Relaxed structures: PtSn

The amount of Mn in PtSn was varied, by putting it in place of one Pt atom in cells of 32, 16 and 8 atoms. In each cell the atoms and the lattice relaxed.

PtSn (P63/mmc), relaxed in LDA (VASP):
{"group": "P6_3/mmc", "cell": {"a": 4.098, "c": 5.417}, "sites": [["Pt", "2a", 0, 0, 0], ["Sn", "2c", "1/3", "2/3", 0.25]]}

PtSn (P63/mmc), relaxed in SCAN+rVV10 (VASP):
{"group": "P6_3/mmc", "cell": {"a": 4.101, "c": 5.388}, "sites": [["Pt", "2a", 0, 0, 0], ["Sn", "2c", "1/3", "2/3", 0.25]]}

PtSn (P63/mmc), relaxed in HSEsol (our DFT code):
{"group": "P6_3/mmc", "cell": {"a": 4.09, "c": 5.431}, "sites": [["Pt", "2a", 0, 0, 0], ["Sn", "2c", "1/3", "2/3", 0.25]]}

Mn substituting for Pt in PtSn (P63/mmc), 6.25% Mn, spin-polarized, relaxed in r2SCAN (our DFT code):
{"group": "P-3m1", "cell": {"a": 8.285, "c": 10.944}, "sites": [["Mn", "1a", 0, 0, 0], ["Pt", "1b", 0, 0, 0.5], ["Pt", "2c", 0, 0, 0.2414], ["Pt", "3e", 0, 0.5, 0], ["Pt", "3f", 0, 0.5, 0.5], ["Pt", "6i", 0.0014, 0.5007, 0.2512], ["Sn", "2d", "1/3", "2/3", 0.3756], ["Sn", "2d", "1/3", "2/3", 0.8734], ["Sn", "6i", 0.1652, 0.3304, 0.6255], ["Sn", "6i", 0.1691, 0.3381, 0.1262]]}

Mn substituting for Pt in PtSn (P63/mmc), 6.25% Mn, spin-polarized, relaxed in PBEsol (our DFT code):
{"group": "P-3m1", "cell": {"a": 8.244, "c": 10.859}, "sites": [["Mn", "1a", 0, 0, 0], ["Pt", "1b", 0, 0, 0.5], ["Pt", "2c", 0, 0, 0.2427], ["Pt", "3e", 0, 0.5, 0], ["Pt", "3f", 0, 0.5, 0.5], ["Pt", "6i", 0.0027, 0.5014, 0.2504], ["Sn", "2d", "1/3", "2/3", 0.3753], ["Sn", "2d", "1/3", "2/3", 0.8734], ["Sn", "6i", 0.1656, 0.3311, 0.6261], ["Sn", "6i", 0.1664, 0.3328, 0.1231]]}

Mn substituting for Pt in PtSn (P63/mmc), 6.25% Mn, spin-polarized, relaxed in r2SCAN+rVV10 (our DFT code):
{"group": "P-3m1", "cell": {"a": 8.246, "c": 10.909}, "sites": [["Mn", "1a", 0, 0, 0], ["Pt", "1b", 0, 0, 0.5], ["Pt", "2c", 0, 0, 0.2418], ["Pt", "3e", 0, 0.5, 0], ["Pt", "3f", 0, 0.5, 0.5], ["Pt", "6i", 0.0014, 0.5007, 0.2511], ["Sn", "2d", "1/3", "2/3", 0.3755], ["Sn", "2d", "1/3", "2/3", 0.8734], ["Sn", "6i", 0.1653, 0.3305, 0.6255], ["Sn", "6i", 0.1687, 0.3374, 0.1258]]}

Mn substituting for Pt in PtSn (P63/mmc), 12.5% Mn, spin-polarized, relaxed in r2SCAN (our DFT code):
{"group": "C2/m", "cell": {"a": 10.911, "b": 8.324, "c": 9.006, "beta": 126.99}, "sites": [["Mn", "2a", 0, 0, 0], ["Pt", "2b", 0, 0.5, 0], ["Pt", "4f", 0.25, 0.25, 0.5], ["Pt", "4h", 0, 0.2492, 0.5], ["Pt", "4i", 0.2373, 0, 0.997], ["Sn", "4i", 0.038, 0.5, 0.3299], ["Sn", "4i", 0.0448, 0, 0.3413], ["Sn", "8j", 0.2121, 0.2576, 0.1678]]}

Mn substituting for Pt in PtSn (P63/mmc), 12.5% Mn, spin-polarized, relaxed in PBEsol (our DFT code):
{"group": "C2/m", "cell": {"a": 10.822, "b": 8.265, "c": 8.939, "beta": 127.06}, "sites": [["Mn", "2a", 0, 0, 0], ["Pt", "2b", 0, 0.5, 0], ["Pt", "4f", 0.25, 0.25, 0.5], ["Pt", "4h", 0, 0.2467, 0.5], ["Pt", "4i", 0.2403, 0, 0.9971], ["Sn", "4i", 0.038, 0.5, 0.3313], ["Sn", "4i", 0.0443, 0, 0.3345], ["Sn", "8j", 0.2069, 0.252, 0.1651]]}

Mn substituting for Pt in PtSn (P63/mmc), 12.5% Mn, spin-polarized, relaxed in r2SCAN+rVV10 (our DFT code):
{"group": "C2/m", "cell": {"a": 10.875, "b": 8.281, "c": 8.971, "beta": 127.03}, "sites": [["Mn", "2a", 0, 0, 0], ["Pt", "2b", 0, 0.5, 0], ["Pt", "4f", 0.25, 0.25, 0.5], ["Pt", "4h", 0, 0.2491, 0.5], ["Pt", "4i", 0.238, 0, 0.9972], ["Sn", "4i", 0.038, 0.5, 0.33], ["Sn", "4i", 0.0447, 0, 0.3403], ["Sn", "8j", 0.2115, 0.2569, 0.1677]]}

Mn substituting for Pt in PtSn (P63/mmc), 25% Mn, spin-polarized, relaxed in r2SCAN (our DFT code):
8
Lattice="4.1714 0 0 -2.0857 3.6125 0 0 0 10.8349" pbc="T T T"
Mn 0 0 0
Sn 0 2.408 1.419
Pt 0 0 2.653
Sn 2.086 1.204 4.053
Pt 0 0 5.417
Sn 0 2.408 6.782
Pt 0 0 8.182
Sn 2.086 1.204 9.416

Mn substituting for Pt in PtSn (P63/mmc), 25% Mn, spin-polarized, relaxed in PBEsol (our DFT code):
8
Lattice="4.1302 0 0 -2.0651 3.5769 0 0 0 10.7342" pbc="T T T"
Mn 0 0 0
Sn 0 2.385 1.327
Pt 0 0 2.609
Sn 2.065 1.192 4.001
Pt 0 0 5.367
Sn 0 2.385 6.734
Pt 0 0 8.125
Sn 2.065 1.192 9.407

Mn substituting for Pt in PtSn (P63/mmc), 25% Mn, spin-polarized, relaxed in LDA (VASP):
8
Lattice="4.0915 0 0 -2.0458 3.5434 0 0 0 10.6739" pbc="T T T"
Mn 0 0 0
Sn 0 2.362 1.284
Pt 0 0 2.586
Sn 2.046 1.181 3.972
Pt 0 0 5.337
Sn 0 2.362 6.702
Pt 0 0 8.088
Sn 2.046 1.181 9.39

Mn substituting for Pt in PtSn (P63/mmc), 25% Mn, spin-polarized, relaxed in r2SCAN+rVV10 (our DFT code):
8
Lattice="4.1507 0 0 -2.0753 3.5946 0 0 0 10.7963" pbc="T T T"
Mn 0 0 0
Sn 0 2.396 1.403
Pt 0 0 2.643
Sn 2.075 1.198 4.037
Pt 0 0 5.398
Sn 0 2.396 6.76
Pt 0 0 8.153
Sn 2.075 1.198 9.393

Mn substituting for Pt in PtSn (P63/mmc), 25% Mn, spin-polarized, relaxed in SCAN+rVV10 (VASP):
8
Lattice="4.1344 0 0 -2.0672 3.5805 0 0 0 10.6656" pbc="T T T"
Mn 0 0 0
Sn 0 2.387 1.389
Pt 0 0 2.61
Sn 2.067 1.193 3.977
Pt 0 0 5.333
Sn 0 2.387 6.688
Pt 0 0 8.056
Sn 2.067 1.193 9.276

Mn substituting for Pt in PtSn (P63/mmc), 25% Mn, spin-polarized, relaxed in HSEsol (our DFT code):
8
Lattice="4.1457 0 0 -2.0729 3.5903 0 0 0 10.7927" pbc="T T T"
Mn 0 0 0
Sn 0 2.394 1.491
Pt 0 0 2.664
Sn 2.073 1.197 4.058
Pt 0 0 5.396
Sn 0 2.394 6.735
Pt 0 0 8.129
Sn 2.073 1.197 9.302

Mn substituting for Pt in PtSn (P63/mmc), 25% Mn, spin-polarized, relaxed in HSE06 (our DFT code):
8
Lattice="4.1841 0 0 -2.0921 3.6236 0 0 0 10.9142" pbc="T T T"
Mn 0 0 0
Sn 0 2.416 1.532
Pt 0 0 2.701
Sn 2.092 1.208 4.114
Pt 0 0 5.457
Sn 0 2.416 6.801
Pt 0 0 8.213
Sn 2.092 1.208 9.382
